Relaxed structures: Ti2CdI4

Biaxial strain was applied to Ti2CdI4 in the (001) plane. Positive strain is tensile. Indices refer to the conventional cell of the ordered crystal (C2/m). The atoms and the rest of the lattice relaxed, so that the only stress is the imposed one.

Ti2CdI4 (C2/m), relaxed in r2SCAN (VASP):
{"group": "C2/m", "cell": {"a": 19.973, "b": 3.735, "c": 6.679, "beta": 91.43}, "sites": [["Cd", "2a", 0, 0, 0], ["I", "4i", 0.1473, 0, 0.5843], ["I", "4i", 0.1743, 0.5, 0.0876], ["Ti", "4i", 0.2482, 0.5, 0.6794]]}

Ti2CdI4 (C2/m), relaxed in PBEsol (GPAW):
{"group": "C2/m", "cell": {"a": 18.786, "b": 3.651, "c": 6.533, "beta": 90.63}, "sites": [["Cd", "2a", 0, 0, 0], ["I", "4i", 0.141, 0, 0.4118], ["I", "4i", 0.1705, 0.5, 0.9109], ["Ti", "4i", 0.2469, 0.5, 0.316]]}

Ti2CdI4 (C2/m), relaxed in SOGGA (VASP):
{"group": "C2/m", "cell": {"a": 18.547, "b": 3.615, "c": 6.477, "beta": 90.62}, "sites": [["Cd", "2a", 0, 0, 0], ["I", "4i", 0.1401, 0, 0.414], ["I", "4i", 0.17, 0.5, 0.9127], ["Ti", "4i", 0.2466, 0.5, 0.3152]]}

Ti2CdI4 (C2/m), -0.8% biaxial strain in the (001) plane, relaxed in r2SCAN (VASP):
{"group": "C2/m", "cell": {"a": 19.807, "b": 3.705, "c": 6.694, "beta": 91.59}, "sites": [["Cd", "2a", 0, 0, 0], ["I", "4i", 0.1462, 0, 0.5829], ["I", "4i", 0.1735, 0.5, 0.087], ["Ti", "4i", 0.2483, 0.5, 0.679]]}

Ti2CdI4 (C2/m), -0.8% biaxial strain in the (001) plane, relaxed in PBEsol (GPAW):
{"group": "C2/m", "cell": {"a": 18.634, "b": 3.621, "c": 6.545, "beta": 90.7}, "sites": [["Cd", "2a", 0, 0, 0], ["I", "4i", 0.1398, 0, 0.4126], ["I", "4i", 0.1698, 0.5, 0.9111], ["Ti", "4i", 0.2469, 0.5, 0.3163]]}

Ti2CdI4 (C2/m), -0.8% biaxial strain in the (001) plane, relaxed in SOGGA (VASP):
{"group": "C2/m", "cell": {"a": 18.399, "b": 3.586, "c": 6.488, "beta": 90.88}, "sites": [["Cd", "2a", 0, 0, 0], ["I", "4i", 0.1389, 0, 0.4138], ["I", "4i", 0.1692, 0.5, 0.9121], ["Ti", "4i", 0.2466, 0.5, 0.3154]]}

Ti2CdI4 (C2/m), +0.8% biaxial strain in the (001) plane, relaxed in r2SCAN (VASP):
{"group": "C2/m", "cell": {"a": 20.129, "b": 3.765, "c": 6.665, "beta": 91.73}, "sites": [["Cd", "2a", 0, 0, 0], ["I", "4i", 0.1484, 0, 0.5832], ["I", "4i", 0.175, 0.5, 0.0866], ["Ti", "4i", 0.2481, 0.5, 0.6797]]}

Ti2CdI4 (C2/m), +0.8% biaxial strain in the (001) plane, relaxed in PBEsol (GPAW):
{"group": "C2/m", "cell": {"a": 18.936, "b": 3.68, "c": 6.521, "beta": 90.48}, "sites": [["Cd", "2a", 0, 0, 0], ["I", "4i", 0.1422, 0, 0.4116], ["I", "4i", 0.1712, 0.5, 0.9111], ["Ti", "4i", 0.2469, 0.5, 0.3157]]}

Ti2CdI4 (C2/m), +0.8% biaxial strain in the (001) plane, relaxed in SOGGA (VASP):
{"group": "C2/m", "cell": {"a": 18.697, "b": 3.644, "c": 6.467, "beta": 90.43}, "sites": [["Cd", "2a", 0, 0, 0], ["I", "4i", 0.1413, 0, 0.4138], ["I", "4i", 0.1707, 0.5, 0.913], ["Ti", "4i", 0.2466, 0.5, 0.315]]}

Ti2CdI4 (C2/m), +1.6% biaxial strain in the (001) plane, relaxed in r2SCAN (VASP):
{"group": "C2/m", "cell": {"a": 20.287, "b": 3.794, "c": 6.649, "beta": 91.59}, "sites": [["Cd", "2a", 0, 0, 0], ["I", "4i", 0.1494, 0, 0.5844], ["I", "4i", 0.1757, 0.5, 0.0872], ["Ti", "4i", 0.248, 0.5, 0.6802]]}

Ti2CdI4 (C2/m), +1.6% biaxial strain in the (001) plane, relaxed in PBEsol (GPAW):
{"group": "C2/m", "cell": {"a": 19.087, "b": 3.709, "c": 6.51, "beta": 90.35}, "sites": [["Cd", "2a", 0, 0, 0], ["I", "4i", 0.1434, 0, 0.4112], ["I", "4i", 0.172, 0.5, 0.9113], ["Ti", "4i", 0.2469, 0.5, 0.3155]]}

Ti2CdI4 (C2/m), +1.6% biaxial strain in the (001) plane, relaxed in SOGGA (VASP):
{"group": "C2/m", "cell": {"a": 18.846, "b": 3.673, "c": 6.456, "beta": 90.29}, "sites": [["Cd", "2a", 0, 0, 0], ["I", "4i", 0.1425, 0, 0.4135], ["I", "4i", 0.1715, 0.5, 0.9131], ["Ti", "4i", 0.2467, 0.5, 0.3149]]}

Ti2CdI4 (C2/m), +1.6% biaxial strain in the (001) plane, other dimensions held, relaxed in r2SCAN (VASP):
{"group": "C2/m", "cell": {"a": 20.287, "b": 3.794, "c": 6.678, "beta": 91.55}, "sites": [["Cd", "2a", 0, 0, 0], ["I", "4i", 0.1496, 0, 0.585], ["I", "4i", 0.1757, 0.5, 0.0881], ["Ti", "4i", 0.2482, 0.5, 0.6798]]}

Ti2CdI4 (C2/m), +1.6% biaxial strain in the (001) plane, other dimensions held, relaxed in PBEsol (GPAW):
{"group": "C2/m", "cell": {"a": 19.086, "b": 3.709, "c": 6.533, "beta": 90.63}, "sites": [["Cd", "2a", 0, 0, 0], ["I", "4i", 0.1435, 0, 0.4096], ["I", "4i", 0.172, 0.5, 0.9099], ["Ti", "4i", 0.247, 0.5, 0.3156]]}

Ti2CdI4 (C2/m), +1.6% biaxial strain in the (001) plane, other dimensions held, relaxed in SOGGA (VASP):
{"group": "C2/m", "cell": {"a": 18.846, "b": 3.673, "c": 6.477, "beta": 90.65}, "sites": [["Cd", "2a", 0, 0, 0], ["I", "4i", 0.1426, 0, 0.4115], ["I", "4i", 0.1715, 0.5, 0.9115], ["Ti", "4i", 0.2467, 0.5, 0.3149]]}
